Relaxed structures: NbIr

In NbIr, one Ir atom in 12 (site 1 of 2) was replaced by Ti, Zn or Ga. All runs used one cell of 24 atoms, in which the atoms and the lattice relaxed.

Ti substituting for Ir (site 1 of 2) in NbIr (Pmma), 1 in 12, relaxed in r2SCAN:
{"group": "Amm2", "cell": {"a": 13.817, "b": 5.781, "c": 9.622}, "sites": [["Ir", "2a", 0, 0, 0.5253], ["Ir", "2b", 0.5, 0, 0.4796], ["Ir", "2b", 0.5, 0, 0.9803], ["Ir", "4c", 0.1622, 0, 0.3262], ["Ir", "4c", 0.1675, 0, 0.837], ["Ir", "4c", 0.3328, 0, 0.1586], ["Ir", "4c", 0.3331, 0, 0.6599], ["Nb", "4d", 0, 0.2382, 0.7963], ["Nb", "4e", 0.5, 0.2496, 0.225], ["Nb", "8f", 0.1721, 0.2434, 0.5813], ["Nb", "8f", 0.3371, 0.2483, 0.4072], ["Ti", "2a", 0, 0, 0.0546]]}

Ti substituting for Ir (site 1 of 2) in NbIr (Pmma), 1 in 12, relaxed in PBEsol:
{"group": "Amm2", "cell": {"a": 13.732, "b": 5.733, "c": 9.576}, "sites": [["Ir", "2a", 0, 0, 0.5236], ["Ir", "2b", 0.5, 0, 0.4809], ["Ir", "2b", 0.5, 0, 0.9817], ["Ir", "4c", 0.163, 0, 0.3272], ["Ir", "4c", 0.168, 0, 0.8364], ["Ir", "4c", 0.3329, 0, 0.1592], ["Ir", "4c", 0.3332, 0, 0.6603], ["Nb", "4d", 0, 0.2383, 0.7924], ["Nb", "4e", 0.5, 0.2496, 0.2272], ["Nb", "8f", 0.1716, 0.2436, 0.5811], ["Nb", "8f", 0.3366, 0.2485, 0.4083], ["Ti", "2a", 0, 0, 0.0507]]}

Ti substituting for Ir (site 1 of 2) in NbIr (Pmma), 1 in 12, relaxed in HSE06:
{"group": "Amm2", "cell": {"a": 13.756, "b": 5.762, "c": 9.581}, "sites": [["Ir", "2a", 0, 0, 0.5243], ["Ir", "2b", 0.5, 0, 0.4805], ["Ir", "2b", 0.5, 0, 0.9812], ["Ir", "4c", 0.1615, 0, 0.3251], ["Ir", "4c", 0.167, 0, 0.836], ["Ir", "4c", 0.3324, 0, 0.1585], ["Ir", "4c", 0.3331, 0, 0.6603], ["Nb", "4d", 0, 0.2381, 0.7988], ["Nb", "4e", 0.5, 0.2498, 0.2246], ["Nb", "8f", 0.1725, 0.2432, 0.5808], ["Nb", "8f", 0.3381, 0.2481, 0.4067], ["Ti", "2a", 0, 0, 0.0574]]}

Zn substituting for Ir (site 1 of 2) in NbIr (Pmma), 1 in 12, relaxed in r2SCAN:
{"group": "Amm2", "cell": {"a": 13.735, "b": 5.715, "c": 9.693}, "sites": [["Ir", "2a", 0, 0, 0.5169], ["Ir", "2b", 0.5, 0, 0.4851], ["Ir", "2b", 0.5, 0, 0.985], ["Ir", "4c", 0.1643, 0, 0.333], ["Ir", "4c", 0.1652, 0, 0.8392], ["Ir", "4c", 0.3331, 0, 0.667], ["Ir", "4c", 0.3335, 0, 0.1663], ["Nb", "4d", 0, 0.2474, 0.7652], ["Nb", "4e", 0.5, 0.2495, 0.2308], ["Nb", "8f", 0.1692, 0.2465, 0.5839], ["Nb", "8f", 0.3341, 0.2491, 0.4165], ["Zn", "2a", 0, 0, 0.009]]}

Zn substituting for Ir (site 1 of 2) in NbIr (Pmma), 1 in 12, relaxed in PBEsol:
{"group": "Amm2", "cell": {"a": 13.659, "b": 5.672, "c": 9.642}, "sites": [["Ir", "2a", 0, 0, 0.5154], ["Ir", "2b", 0.5, 0, 0.4866], ["Ir", "2b", 0.5, 0, 0.9864], ["Ir", "4c", 0.1645, 0, 0.3335], ["Ir", "4c", 0.1653, 0, 0.8386], ["Ir", "4c", 0.3331, 0, 0.6668], ["Ir", "4c", 0.3334, 0, 0.1662], ["Nb", "4d", 0, 0.2475, 0.7633], ["Nb", "4e", 0.5, 0.2495, 0.2331], ["Nb", "8f", 0.1691, 0.2468, 0.5839], ["Nb", "8f", 0.334, 0.2493, 0.4164], ["Zn", "2a", 0, 0, 0.0076]]}

Zn substituting for Ir (site 1 of 2) in NbIr (Pmma), 1 in 12, relaxed in HSE06:
{"group": "Amm2", "cell": {"a": 13.652, "b": 5.695, "c": 9.666}, "sites": [["Ir", "2a", 0, 0, 0.517], ["Ir", "2b", 0.5, 0, 0.4855], ["Ir", "2b", 0.5, 0, 0.986], ["Ir", "4c", 0.164, 0, 0.3323], ["Ir", "4c", 0.1654, 0, 0.8387], ["Ir", "4c", 0.3335, 0, 0.1667], ["Ir", "4c", 0.3335, 0, 0.6678], ["Nb", "4d", 0, 0.2469, 0.7649], ["Nb", "4e", 0.5, 0.2495, 0.2302], ["Nb", "8f", 0.1697, 0.2457, 0.5833], ["Nb", "8f", 0.3341, 0.2489, 0.4173], ["Zn", "2a", 0, 0, 0.0079]]}

Ga substituting for Ir (site 1 of 2) in NbIr (Pmma), 1 in 12, relaxed in r2SCAN:
{"group": "Amm2", "cell": {"a": 13.754, "b": 5.709, "c": 9.699}, "sites": [["Ga", "2a", 0, 0, 0.0057], ["Ir", "2a", 0, 0, 0.5117], ["Ir", "2b", 0.5, 0, 0.4859], ["Ir", "2b", 0.5, 0, 0.9858], ["Ir", "4c", 0.1648, 0, 0.3338], ["Ir", "4c", 0.1648, 0, 0.839], ["Ir", "4c", 0.3333, 0, 0.6683], ["Ir", "4c", 0.3342, 0, 0.1672], ["Nb", "4d", 0, 0.2492, 0.7605], ["Nb", "4e", 0.5, 0.2498, 0.2316], ["Nb", "8f", 0.1701, 0.2462, 0.5849], ["Nb", "8f", 0.3337, 0.2494, 0.4176]]}

Ga substituting for Ir (site 1 of 2) in NbIr (Pmma), 1 in 12, relaxed in PBEsol:
{"group": "Amm2", "cell": {"a": 13.677, "b": 5.669, "c": 9.648}, "sites": [["Ga", "2a", 0, 0, 0.0049], ["Ir", "2a", 0, 0, 0.5107], ["Ir", "2b", 0.5, 0, 0.4875], ["Ir", "2b", 0.5, 0, 0.9872], ["Ir", "4c", 0.1648, 0, 0.334], ["Ir", "4c", 0.165, 0, 0.8384], ["Ir", "4c", 0.3332, 0, 0.6679], ["Ir", "4c", 0.3341, 0, 0.1669], ["Nb", "4d", 0, 0.2491, 0.7593], ["Nb", "4e", 0.5, 0.2497, 0.2341], ["Nb", "8f", 0.1702, 0.2464, 0.5848], ["Nb", "8f", 0.3338, 0.2495, 0.4173]]}

Ga substituting for Ir (site 1 of 2) in NbIr (Pmma), 1 in 12, relaxed in HSE06:
{"group": "Amm2", "cell": {"a": 13.674, "b": 5.689, "c": 9.666}, "sites": [["Ga", "2a", 0, 0, 0.0045], ["Ir", "2a", 0, 0, 0.511], ["Ir", "2b", 0.5, 0, 0.4861], ["Ir", "2b", 0.5, 0, 0.9869], ["Ir", "4c", 0.1646, 0, 0.3333], ["Ir", "4c", 0.1648, 0, 0.8387], ["Ir", "4c", 0.3338, 0, 0.6692], ["Ir", "4c", 0.3344, 0, 0.1678], ["Nb", "4d", 0, 0.2489, 0.7598], ["Nb", "4e", 0.5, 0.2499, 0.2306], ["Nb", "8f", 0.1704, 0.2457, 0.5846], ["Nb", "8f", 0.3334, 0.2494, 0.4185]]}
